Crystal record: CsRbBr2Cl4 (R-3m)

CsRbBr2Cl4 was built from RbBrCl2 (R-3m) by making a 1 + 1 superlattice of Rb and Cs (0001) planes (on the ordered crystal's own axes).

Method
We optimised the atoms and lattice with plane-wave HSE06 in VASP, keeping the symmetry. We then ran MS2 (GPAW) on the result. For comparison we relaxed it with r2SCAN (VASP) and the machine-learned potential SevenNet-l3i5.

Computing times, on virtual CPUs of a shared AMD EPYC server
Method | k-points | One run
HSE06 (VASP) | 3×3×3 | not given
r2SCAN (VASP) | 6×6×6 | not given
mTASK (VASP) | 6×6×6 | not given
MS2 (GPAW) | 6×6×6 | 7.7 min on 6 CPUs
DD-RSH-CAM (VASP) | 3×3×3 | not given
SevenNet-l3i5 | n/a | under 1 s on 1 CPU
One run is the wall time to compute the 8-atom cell from scratch, at fixed geometry with those k-points, plus any analysis of its bands, orbitals and charges, which differs between methods. One run of DD-RSH-CAM (VASP) leaves out the run for its permittivity. Semilocal runs correct the energies, forces and stresses of HSE06 (VASP) for a coarse k-mesh, and a single run's time leaves them out.

The formation energy's elemental references include the Br2 molecule. The HSE06 k-mesh is coarse, which can put its gap about 0.05 eV off.

Structure
The crystal is trigonal (R-3m). Its primitive cell in fractional coordinates:
a, b, c = 6.299, 6.299, 8.667 Å; α, β, γ = 90°, 111.31°, 60°
Cl 0.3036 0.8482 0.4554
Cl 0.2926 0.3537 0.9389
Cl 0.7074 0.6463 0.0611
Cl 0.6964 0.1518 0.5446
Br 0.4954 0.2523 0.2431
Br 0.5046 0.7477 0.7569
Cs 0 0 0
Rb 0 0.5 0.5

Rb has 8 Cl at 3.45 to 3.65 Å.

Properties
Property | HSE06 | r2SCAN | SevenNet-l3i5 | MS2
Band gap (eV) | 3.82 | 2.66 | n/a | 3.08
Formation energy (eV/atom) | −1.110 | −1.277 | −1.129 | n/a
Volume per atom (Å³) | 33.79 | 32.08 | 35.16 | n/a
Bulk modulus (GPa) | n/a | n/a | 9 | n/a
Harmonic-mean electron mass (m_e) | n/a | 1.170 | n/a | 1.222

In HSE06 the gap is indirect. The hybrid DD-RSH-CAM in the program VASP disagrees on the band gap, giving 5.45 eV.

Stability
At 0 K, SevenNet-l3i5 finds a vibration that is very soft or unstable.